Relaxed structures: In2Ga2PSb3

In In2Ga2PSb3, every Ga atom was replaced by B or Al. Each began in the structure of In2Ga2PSb3, and the atoms and the lattice relaxed within its symmetry.

In2Ga2PSb3 (R3m), relaxed in r2SCAN (VASP):
{"group": "R3m", "cell": {"a": 4.374, "c": 86.022}, "sites": [["Ga", "3a", 0, 0, 0.122], ["Ga", "3a", 0, 0, 0.6286], ["Ga", "3a", 0, 0, 0.7476], ["Ga", "3a", 0, 0, 0.8753], ["In", "3a", 0, 0, 0.2523], ["In", "3a", 0, 0, 0.3775], ["In", "3a", 0, 0, 0.499], ["In", "3a", 0, 0, 0.9985], ["P", "3a", 0, 0, 0.4072], ["P", "3a", 0, 0, 0.6561], ["Sb", "3a", 0, 0, 0.0312], ["Sb", "3a", 0, 0, 0.1528], ["Sb", "3a", 0, 0, 0.2851], ["Sb", "3a", 0, 0, 0.5319], ["Sb", "3a", 0, 0, 0.7787], ["Sb", "3a", 0, 0, 0.9061]]}

In2Ga2PSb3 (R3m), relaxed in PBEsol (VASP):
{"group": "R3m", "cell": {"a": 4.355, "c": 85.595}, "sites": [["Ga", "3a", 0, 0, 0.1219], ["Ga", "3a", 0, 0, 0.6287], ["Ga", "3a", 0, 0, 0.7475], ["Ga", "3a", 0, 0, 0.8753], ["In", "3a", 0, 0, 0.2525], ["In", "3a", 0, 0, 0.3775], ["In", "3a", 0, 0, 0.499], ["In", "3a", 0, 0, 0.9982], ["P", "3a", 0, 0, 0.4072], ["P", "3a", 0, 0, 0.6563], ["Sb", "3a", 0, 0, 0.0311], ["Sb", "3a", 0, 0, 0.1528], ["Sb", "3a", 0, 0, 0.2852], ["Sb", "3a", 0, 0, 0.5319], ["Sb", "3a", 0, 0, 0.7786], ["Sb", "3a", 0, 0, 0.9061]]}

In2B2PSb3 (R3m), unstable to distortion according to a learned potential, relaxed in r2SCAN (VASP):
{"group": "R3m", "cell": {"a": 3.503, "c": 106.281}, "sites": [["B", "3a", 0, 0, 0.1167], ["B", "3a", 0, 0, 0.633], ["B", "3a", 0, 0, 0.7534], ["B", "3a", 0, 0, 0.8747], ["In", "3a", 0, 0, 0.2606], ["In", "3a", 0, 0, 0.3894], ["In", "3a", 0, 0, 0.5041], ["In", "3a", 0, 0, 0.9976], ["P", "3a", 0, 0, 0.4148], ["P", "3a", 0, 0, 0.6504], ["Sb", "3a", 0, 0, 0.0239], ["Sb", "3a", 0, 0, 0.1377], ["Sb", "3a", 0, 0, 0.2902], ["Sb", "3a", 0, 0, 0.5327], ["Sb", "3a", 0, 0, 0.7752], ["Sb", "3a", 0, 0, 0.8957]]}

In2B2PSb3 (R3m), unstable to distortion according to a learned potential, relaxed in PBEsol (VASP):
{"group": "R3m", "cell": {"a": 3.464, "c": 103.022}, "sites": [["B", "3a", 0, 0, 0.1252], ["B", "3a", 0, 0, 0.2467], ["B", "3a", 0, 0, 0.3676], ["B", "3a", 0, 0, 0.8824], ["In", "3a", 0, 0, 0.0014], ["In", "3a", 0, 0, 0.4977], ["In", "3a", 0, 0, 0.6114], ["In", "3a", 0, 0, 0.7413], ["P", "3a", 0, 0, 0.3497], ["P", "3a", 0, 0, 0.5853], ["Sb", "3a", 0, 0, 0.1035], ["Sb", "3a", 0, 0, 0.2243], ["Sb", "3a", 0, 0, 0.468], ["Sb", "3a", 0, 0, 0.7108], ["Sb", "3a", 0, 0, 0.8607], ["Sb", "3a", 0, 0, 0.9739]]}

In2Al2PSb3 (R3m), relaxed in r2SCAN (VASP):
{"group": "R3m", "cell": {"a": 4.381, "c": 86.165}, "sites": [["Al", "3a", 0, 0, 0.122], ["Al", "3a", 0, 0, 0.6288], ["Al", "3a", 0, 0, 0.7474], ["Al", "3a", 0, 0, 0.8754], ["In", "3a", 0, 0, 0.2524], ["In", "3a", 0, 0, 0.3773], ["In", "3a", 0, 0, 0.4991], ["In", "3a", 0, 0, 0.9984], ["P", "3a", 0, 0, 0.4071], ["P", "3a", 0, 0, 0.6562], ["Sb", "3a", 0, 0, 0.0312], ["Sb", "3a", 0, 0, 0.1529], ["Sb", "3a", 0, 0, 0.2851], ["Sb", "3a", 0, 0, 0.5318], ["Sb", "3a", 0, 0, 0.7785], ["Sb", "3a", 0, 0, 0.9063]]}

In2Al2PSb3 (R3m), relaxed in PBEsol (VASP):
{"group": "R3m", "cell": {"a": 4.365, "c": 85.811}, "sites": [["Al", "3a", 0, 0, 0.1219], ["Al", "3a", 0, 0, 0.6288], ["Al", "3a", 0, 0, 0.7471], ["Al", "3a", 0, 0, 0.8754], ["In", "3a", 0, 0, 0.2525], ["In", "3a", 0, 0, 0.3774], ["In", "3a", 0, 0, 0.4991], ["In", "3a", 0, 0, 0.9984], ["P", "3a", 0, 0, 0.4072], ["P", "3a", 0, 0, 0.6564], ["Sb", "3a", 0, 0, 0.0312], ["Sb", "3a", 0, 0, 0.1529], ["Sb", "3a", 0, 0, 0.2852], ["Sb", "3a", 0, 0, 0.5318], ["Sb", "3a", 0, 0, 0.7783], ["Sb", "3a", 0, 0, 0.9063]]}

In2Al2PSb3 (R3m), held on the lattice of In2Ga2PSb3, relaxed in r2SCAN (VASP):
{"group": "R3m", "cell": {"a": 4.374, "c": 86.022}, "sites": [["Al", "3a", 0, 0, 0.122], ["Al", "3a", 0, 0, 0.6288], ["Al", "3a", 0, 0, 0.7474], ["Al", "3a", 0, 0, 0.8753], ["In", "3a", 0, 0, 0.2525], ["In", "3a", 0, 0, 0.3773], ["In", "3a", 0, 0, 0.4991], ["In", "3a", 0, 0, 0.9984], ["P", "3a", 0, 0, 0.4071], ["P", "3a", 0, 0, 0.6562], ["Sb", "3a", 0, 0, 0.0312], ["Sb", "3a", 0, 0, 0.1529], ["Sb", "3a", 0, 0, 0.2852], ["Sb", "3a", 0, 0, 0.5318], ["Sb", "3a", 0, 0, 0.7785], ["Sb", "3a", 0, 0, 0.9062]]}

In2Al2PSb3 (R3m), held on the lattice of In2Ga2PSb3, relaxed in PBEsol (VASP):
{"group": "R3m", "cell": {"a": 4.355, "c": 85.594}, "sites": [["Al", "3a", 0, 0, 0.1219], ["Al", "3a", 0, 0, 0.6289], ["Al", "3a", 0, 0, 0.7471], ["Al", "3a", 0, 0, 0.8754], ["In", "3a", 0, 0, 0.2526], ["In", "3a", 0, 0, 0.3774], ["In", "3a", 0, 0, 0.4991], ["In", "3a", 0, 0, 0.9984], ["P", "3a", 0, 0, 0.4072], ["P", "3a", 0, 0, 0.6564], ["Sb", "3a", 0, 0, 0.0312], ["Sb", "3a", 0, 0, 0.1529], ["Sb", "3a", 0, 0, 0.2852], ["Sb", "3a", 0, 0, 0.5318], ["Sb", "3a", 0, 0, 0.7783], ["Sb", "3a", 0, 0, 0.9063]]}
